Relaxed structures: BiPTe2I2

In BiPTe2I2, a fraction x of the I atoms was replaced by Br. Every composition used one cell of 12 atoms with 4 of these sites, and the atoms and the lattice relaxed.

BiPTe2I2 (Pm), relaxed in HSE06+D3(BJ) (our DFT code):
{"group": "Pm", "cell": {"a": 6.59, "b": 4.051, "c": 7.279, "beta": 92.09}, "sites": [["Bi", "1a", 0.9922, 0, 0.9824], ["I", "1a", 0.7328, 0, 0.6248], ["I", "1b", 0.3039, 0.5, 0.8284], ["P", "1b", 0.0106, 0.5, 0.4396], ["Te", "1a", 0.2426, 0, 0.34], ["Te", "1b", 0.7383, 0.5, 0.1808]]}

Bi2P2Te4I3Br (Cm), relaxed in rVV10 (our DFT code):
{"group": "Cm", "cell": {"a": 13.372, "b": 8.358, "c": 9.864, "beta": 130.62}, "sites": [["Bi", "2a", 0.0033, 0.5, 0.0142], ["Bi", "2a", 0.0056, 0, 0.0278], ["Br", "2a", 0.053, 0, 0.3626], ["I", "2a", 0.0497, 0.5, 0.371], ["I", "4b", 0.2389, 0.2509, 0.1719], ["P", "4b", 0.2862, 0.2526, 0.5617], ["Te", "2a", 0.4531, 0, 0.6595], ["Te", "2a", 0.4547, 0.5, 0.6656], ["Te", "4b", 0.2774, 0.2499, 0.8199]]}

Bi2P2Te4I3Br (Cm), relaxed in HSE06+D3(BJ) (our DFT code):
{"group": "Cm", "cell": {"a": 13.066, "b": 8.051, "c": 9.564, "beta": 131.06}, "sites": [["Bi", "2a", 0.0044, 0.5, 0.0165], ["Bi", "2a", 0.0063, 0, 0.0304], ["Br", "2a", 0.054, 0, 0.3656], ["I", "2a", 0.0514, 0.5, 0.3736], ["I", "4b", 0.2394, 0.2505, 0.1715], ["P", "4b", 0.2855, 0.2524, 0.5599], ["Te", "2a", 0.4527, 0, 0.6588], ["Te", "2a", 0.4538, 0.5, 0.6652], ["Te", "4b", 0.2759, 0.2498, 0.8175]]}

Bi2P2Te4I3Br (Cm), relaxed in LDA (CP2K):
{"group": "Cm", "cell": {"a": 13.037, "b": 8.148, "c": 9.594, "beta": 131.0}, "sites": [["Bi", "2a", 0.0007, 0.5, 0.0067], ["Bi", "2a", 0.0016, 0, 0.0152], ["Br", "2a", 0.0678, 0, 0.3816], ["I", "2a", 0.0553, 0.5, 0.3781], ["I", "4b", 0.2452, 0.2515, 0.187], ["P", "4b", 0.2769, 0.2499, 0.5481], ["Te", "2a", 0.4517, 0, 0.656], ["Te", "2a", 0.4521, 0.5, 0.6614], ["Te", "4b", 0.2756, 0.2494, 0.8193]]}

BiPTe2IBr (Pm), relaxed in r2SCAN+D3(BJ) (our DFT code):
{"group": "Pm", "cell": {"a": 6.722, "b": 4.081, "c": 7.3, "beta": 91.97}, "sites": [["Bi", "1a", 0.9838, 0, 0.9689], ["Br", "1a", 0.7412, 0, 0.644], ["I", "1b", 0.303, 0.5, 0.8328], ["P", "1b", 0.0117, 0.5, 0.4347], ["Te", "1a", 0.2393, 0, 0.3353], ["Te", "1b", 0.7415, 0.5, 0.1805]]}

BiPTe2IBr (Pm), relaxed in rVV10 (our DFT code):
{"group": "Pm", "cell": {"a": 6.587, "b": 4.162, "c": 7.4, "beta": 91.7}, "sites": [["Bi", "1b", 0.9838, 0.5, 0.9743], ["Br", "1b", 0.7392, 0.5, 0.636], ["I", "1a", 0.3109, 0, 0.8254], ["P", "1a", 0.0099, 0, 0.4413], ["Te", "1a", 0.7295, 0, 0.1825], ["Te", "1b", 0.2472, 0.5, 0.3365]]}

BiPTe2IBr (Pm), relaxed in HSE06+D3(BJ) (our DFT code):
{"group": "Pm", "cell": {"a": 6.456, "b": 4.008, "c": 7.131, "beta": 91.73}, "sites": [["Bi", "1a", 0.983, 0, 0.9711], ["Br", "1a", 0.7384, 0, 0.6338], ["I", "1b", 0.3123, 0.5, 0.8275], ["P", "1b", 0.0108, 0.5, 0.4424], ["Te", "1a", 0.246, 0, 0.3366], ["Te", "1b", 0.7299, 0.5, 0.1847]]}

BiPTe2IBr (Pm), relaxed in LDA (CP2K):
{"group": "Pm", "cell": {"a": 6.4, "b": 4.059, "c": 7.164, "beta": 91.55}, "sites": [["Bi", "1a", 0.9878, 0, 0.9855], ["Br", "1a", 0.7469, 0, 0.621], ["I", "1b", 0.3103, 0.5, 0.8115], ["P", "1b", 0.0036, 0.5, 0.4549], ["Te", "1a", 0.2469, 0, 0.341], ["Te", "1b", 0.7248, 0.5, 0.1822]]}

Bi2P2Te4IBr3 (Cm), relaxed in rVV10 (our DFT code):
{"group": "Cm", "cell": {"a": 13.06, "b": 8.265, "c": 9.683, "beta": 130.56}, "sites": [["Bi", "4b", 0.2597, 0.2522, 0.0292], ["Br", "2a", 0.4785, 0.5, 0.1666], ["Br", "4b", 0.298, 0.2449, 0.3615], ["I", "2a", 0.4974, 0, 0.177], ["P", "2a", 0.0342, 0.5, 0.5567], ["P", "2a", 0.0345, 0, 0.5608], ["Te", "2a", 0.0243, 0.5, 0.8185], ["Te", "2a", 0.0281, 0, 0.8262], ["Te", "4b", 0.206, 0.2481, 0.6603]]}

Bi2P2Te4IBr3 (Cm), relaxed in HSE06+D3(BJ) (our DFT code):
{"group": "Cm", "cell": {"a": 12.829, "b": 7.962, "c": 9.419, "beta": 131.1}, "sites": [["Bi", "4b", 0.2609, 0.2523, 0.033], ["Br", "2a", 0.4781, 0.5, 0.1627], ["Br", "4b", 0.2981, 0.2448, 0.363], ["I", "2a", 0.4966, 0, 0.1749], ["P", "2a", 0.0341, 0.5, 0.5561], ["P", "2a", 0.0351, 0, 0.5602], ["Te", "2a", 0.0235, 0.5, 0.8162], ["Te", "2a", 0.0275, 0, 0.8233], ["Te", "4b", 0.2056, 0.2485, 0.6611]]}

Bi2P2Te4IBr3 (Cm), relaxed in LDA (CP2K):
{"group": "Cm", "cell": {"a": 12.717, "b": 8.066, "c": 9.404, "beta": 130.91}, "sites": [["Bi", "4b", 0.2561, 0.252, 0.0176], ["Br", "2a", 0.4857, 0.5, 0.1827], ["Br", "4b", 0.3098, 0.2452, 0.377], ["I", "2a", 0.0044, 0.5, 0.1907], ["P", "2a", 0.0236, 0, 0.5461], ["P", "2a", 0.024, 0.5, 0.5432], ["Te", "2a", 0.0228, 0.5, 0.8197], ["Te", "2a", 0.0257, 0, 0.825], ["Te", "4b", 0.2032, 0.2482, 0.6556]]}

BiPTe2Br2 (Pm), relaxed in r2SCAN+D3(BJ) (our DFT code):
{"group": "Pm", "cell": {"a": 6.581, "b": 4.025, "c": 7.207, "beta": 92.08}, "sites": [["Bi", "1a", 0.9952, 0, 0.9619], ["Br", "1a", 0.7309, 0, 0.6479], ["Br", "1b", 0.2908, 0.5, 0.8375], ["P", "1b", 0.0123, 0.5, 0.4355], ["Te", "1a", 0.2495, 0, 0.3416], ["Te", "1b", 0.7417, 0.5, 0.1717]]}

BiPTe2Br2 (Pm), relaxed in rVV10 (our DFT code):
{"group": "Pm", "cell": {"a": 6.448, "b": 4.111, "c": 7.303, "beta": 91.68}, "sites": [["Bi", "1a", 0.9974, 0, 0.9666], ["Br", "1a", 0.7278, 0, 0.6423], ["Br", "1b", 0.2994, 0.5, 0.8298], ["P", "1b", 0.009, 0.5, 0.4416], ["Te", "1a", 0.2564, 0, 0.3431], ["Te", "1b", 0.7304, 0.5, 0.1727]]}

BiPTe2Br2 (Pm), relaxed in HSE06+D3(BJ) (our DFT code):
{"group": "Pm", "cell": {"a": 6.353, "b": 3.961, "c": 7.05, "beta": 91.6}, "sites": [["Bi", "1a", 0.9954, 0, 0.9621], ["Br", "1a", 0.7262, 0, 0.6411], ["Br", "1b", 0.3012, 0.5, 0.834], ["P", "1b", 0.0108, 0.5, 0.4417], ["Te", "1a", 0.2544, 0, 0.3413], ["Te", "1b", 0.7325, 0.5, 0.1758]]}

BiPTe2Br2 (Pm), relaxed in LDA (CP2K):
{"group": "Pm", "cell": {"a": 6.296, "b": 4.014, "c": 7.031, "beta": 91.38}, "sites": [["Bi", "1a", 0.0028, 0, 0.9784], ["Br", "1a", 0.7355, 0, 0.6265], ["Br", "1b", 0.2997, 0.5, 0.8145], ["P", "1b", 0.001, 0.5, 0.4561], ["Te", "1a", 0.2542, 0, 0.348], ["Te", "1b", 0.7271, 0.5, 0.1725]]}
